Relaxed structures: ZrTa2C3

In ZrTa2C3, every Zr atom was replaced by Ti or V. Each began in the structure of ZrTa2C3, and the atoms and the lattice relaxed within its symmetry.

ZrTa2C3 (P-3m1), relaxed in r2SCAN (VASP):
{"group": "P-3m1", "cell": {"a": 3.21, "c": 7.877}, "sites": [["C", "1a", 0, 0, 0], ["C", "2d", "1/3", "2/3", 0.3211], ["Ta", "2d", "1/3", "2/3", 0.8379], ["Zr", "1b", 0, 0, 0.5]]}

ZrTa2C3 (P-3m1), relaxed in LAK (VASP):
{"group": "P-3m1", "cell": {"a": 3.228, "c": 7.928}, "sites": [["C", "1a", 0, 0, 0], ["C", "2d", "1/3", "2/3", 0.3206], ["Ta", "2d", "1/3", "2/3", 0.8375], ["Zr", "1b", 0, 0, 0.5]]}

TiTa2C3 (P-3m1), relaxed in r2SCAN (VASP):
{"group": "P-3m1", "cell": {"a": 3.135, "c": 7.649}, "sites": [["C", "1a", 0, 0, 0], ["C", "2d", "1/3", "2/3", 0.3364], ["Ta", "2d", "1/3", "2/3", 0.8293], ["Ti", "1b", 0, 0, 0.5]]}

VTa2C3 (P-3m1), relaxed in r2SCAN (VASP):
{"group": "P-3m1", "cell": {"a": 3.107, "c": 7.514}, "sites": [["C", "1a", 0, 0, 0], ["C", "2d", "1/3", "2/3", 0.3446], ["Ta", "2d", "1/3", "2/3", 0.8231], ["V", "1b", 0, 0, 0.5]]}

VTa2C3 (P-3m1), relaxed in LAK (VASP):
{"group": "P-3m1", "cell": {"a": 3.126, "c": 7.554}, "sites": [["C", "1a", 0, 0, 0], ["C", "2d", "1/3", "2/3", 0.3438], ["Ta", "2d", "1/3", "2/3", 0.8226], ["V", "1b", 0, 0, 0.5]]}

VTa2C3 (P-3m1), held on the lattice of ZrTa2C3, relaxed in r2SCAN (VASP):
{"group": "P-3m1", "cell": {"a": 3.21, "c": 7.877}, "sites": [["C", "1a", 0, 0, 0], ["C", "2d", "1/3", "2/3", 0.3398], ["Ta", "2d", "1/3", "2/3", 0.8233], ["V", "1b", 0, 0, 0.5]]}

VTa2C3 (P-3m1), held on the lattice of ZrTa2C3, relaxed in PBEsol (VASP):
{"group": "P-3m1", "cell": {"a": 3.189, "c": 7.828}, "sites": [["C", "1a", 0, 0, 0], ["C", "2d", "1/3", "2/3", 0.342], ["Ta", "2d", "1/3", "2/3", 0.8241], ["V", "1b", 0, 0, 0.5]]}
